Na3FeP2O8 (C2/c)

The starting structure is Materials Project mp-19028.

VASP relaxed the atoms and the lattice in PBE+U, with PBE PAW potentials (O, Na_pv, P, Fe_pv), a 520 eV cutoff, Gaussian smearing of 0.05 eV, U = 5.3 eV on Fe d and 5×5×2 k-points along the computed cell's own vectors. r2SCAN was run once at that geometry, with no U, from the same starting spins. The spins are collinear and spin–orbit coupling is left out, so no moment has an orbital part. An atom's moment is the part within a sphere round it, so the atoms' moments needn't add up to the cell's. In a test, such moments on V to Ni lay typically 0.2 to 0.4 μB from measured ordered moments. In a test, a search of spin orders like the one below ended with antiparallel spins for three in four known antiferromagnets, and with parallel ones for seven in eight ferromagnets.

Computing times, on virtual CPUs of a shared Intel Xeon server
Method | k-points | Work | Runs | Total CPU time
PBE+U (VASP) | 5×5×2 | 1 cell of 28 atoms, relaxed | 3 | 62 min
r2SCAN (VASP) | 5×5×2 | 1 cell of 28 atoms, fixed geometry | 1 | 59 min
A total includes any relaxation, mostly from another method's geometry, and further runs for band edges, spin states, other properties or references, whose cells and meshes can differ.

The PBE+U formation energy is against the pure elements, each relaxed by the same method but with no U on Fe. It includes the fitted corrections of Wang et al. (2021) that the Materials Project uses: −0.687 eV for each O and −2.256 eV for each Fe. In a test on known compounds, such values lay typically 0.05 eV per atom from measured enthalpies, and over 0.18 in one case of ten. It doesn't show whether the crystal is stable against other compounds.

The crystal is monoclinic (C2/c). Its 28-atom cell in JSON:
{"lattice_angstrom": [[4.6007, -2.5422, 0.001], [4.6007, 2.5422, 0.001], [-0.4919, 0.0, 14.062]], "species": ["O", "O", "O", "O", "O", "O", "O", "O", "O", "O", "O", "O", "O", "O", "O", "O", "Na", "Na", "Na", "Na", "Na", "Na", "P", "P", "P", "P", "Fe", "Fe"], "fractional": [[0.7284, 0.9295, 0.4152], [0.0705, 0.2716, 0.0848], [0.2716, 0.0705, 0.5848], [0.9295, 0.7284, 0.9152], [0.2952, 0.8552, 0.3852], [0.1448, 0.7048, 0.1148], [0.7048, 0.1448, 0.6148], [0.8552, 0.2952, 0.8852], [0.7817, 0.4373, 0.463], [0.5627, 0.2183, 0.037], [0.2183, 0.5627, 0.537], [0.4373, 0.7817, 0.963], [0.5516, 0.7786, 0.7903], [0.2214, 0.4484, 0.7097], [0.4484, 0.2214, 0.2097], [0.7786, 0.5516, 0.2903], [0.0497, 0.9503, 0.75], [0.9503, 0.0497, 0.25], [0.7107, 0.627, 0.6342], [0.373, 0.2893, 0.8658], [0.627, 0.7107, 0.1342], [0.2893, 0.373, 0.3658], [0.3519, 0.3117, 0.6124], [0.3117, 0.3519, 0.1124], [0.6883, 0.6481, 0.8876], [0.6481, 0.6883, 0.3876], [0.0, 0.0, 0.0], [0.0, 0.0, 0.5]]}

Spin moments in μB, in the same order of atoms:
PBE+U: 0.08 0.08 0.08 0.08 0.07 0.07 0.07 0.07 0.08 0.08 0.08 0.08 0.02 0.02 0.02 0.02 0.00 0.00 0.00 0.00 0.00 0.00 0.01 0.01 0.01 0.01 4.36 4.36
r2SCAN: 0.10 0.10 0.10 0.10 0.09 0.09 0.09 0.09 0.10 0.10 0.10 0.10 0.02 0.02 0.02 0.02 0.00 0.00 0.00 0.00 0.00 0.00 0.01 0.01 0.01 0.01 4.20 4.20

Net spin moment of the 28-atom cell: PBE+U gives 10.00 μB, r2SCAN gives 10.00 μB
Formation energy: PBE+U gives −2.498 eV/atom
Volume: PBE+U gives 11.75 Å³ per atom

In PBE+U the state given has parallel spins, and a gap at the computed k-points. Its spins started with sizes of 5 μB on Fe. The crystal was first relaxed from a start with parallel spins, and one other pattern of signs was then tried at that geometry. The first state is the one given. The other had antiparallel spins that cancel, and lay within 1 meV per atom of Fe of it, above or below. So small a difference leaves the true order open. The relaxation kept the symmetry of the atoms and their starting spins. Any distortions of under 0.02 Å were then averaged out.

The measured magnetic order is antiferromagnetic (Ambika et al., 2022). The measured saturation moment per atom is 0.375 μB at 1 K (Sebastian et al., 2022; it includes the orbital moment), while PBE+U gives 0.36 μB.